Crystal record: Al5InP3As3 (Pm)

This crystal was modelled from Ga2PAs (Pm; itself made from GaAs by substitution) by replacing Ga by In, then replacing 83.3% of the In by Al in an ordered pattern.

We optimised the atoms and lattice with plane-wave PBEsol, keeping the symmetry. We then ran the hybrid PBE0 on the result. For comparison we relaxed it with the machine-learned potential PET-OMAD-S.

Computing times, on virtual CPUs of a shared Intel Xeon (Granite Rapids) server
Method | k-points | One run
PBEsol | 4×6×3 | 1.7 min on 1 CPU
PBE0 | 2×3×2 | 2.7 min on 1 CPU
PET-OMAD-S | n/a | under 1 s on 1 CPU
One run is the wall time to compute the 12-atom cell from scratch, at fixed geometry with those k-points, plus any analysis of its bands, orbitals and charges, which differs between methods.

The PBE0 k-mesh misses a band edge, which was reached by a step of 0.62 eV along the PBEsol bands. The formation energy's elemental references include orthorhombic P.

The crystal is monoclinic, Pm (No. 6), with a = 6.896 Å, b = 3.990 Å, c = 9.765 Å, β = 90.0°. Its sites are P 1a (0.333, 0, 0.595), 1b (0.515, 1/2, 0.243), 1b (0.832, 1/2, 0.583); Al 1a (0.998, 0, 0.000), 1a (0.667, 0, 0.662), 1b (0.504, 1/2, 0.000), 1b (0.827, 1/2, 0.339), 1b (0.165, 1/2, 0.665); In 1a (0.338, 0, 0.335); As 1a (0.984, 0, 0.249), 1a (0.667, 0, 0.912), 1b (0.168, 1/2, 0.918).

At 0 K, PET-OMAD-S finds no imaginary vibration in a supercell of 48 atoms. Its PBEsol energy of mixing from In2PAs and Al2PAs in the Pm structure is +11 meV/atom.

Property | PBEsol | PBE0 | PET-OMAD-S
Band gap (eV) | 1.22 | 2.69 | n/a
Formation energy (eV/atom) | −0.439 | n/a | −0.432
Volume per atom (Å³) | 22.39 | n/a | 22.42
Bulk modulus (GPa) | n/a | n/a | 72

In PBEsol the gap is indirect; the valence edge is mainly As p and P p; the conduction edge is mainly Al p.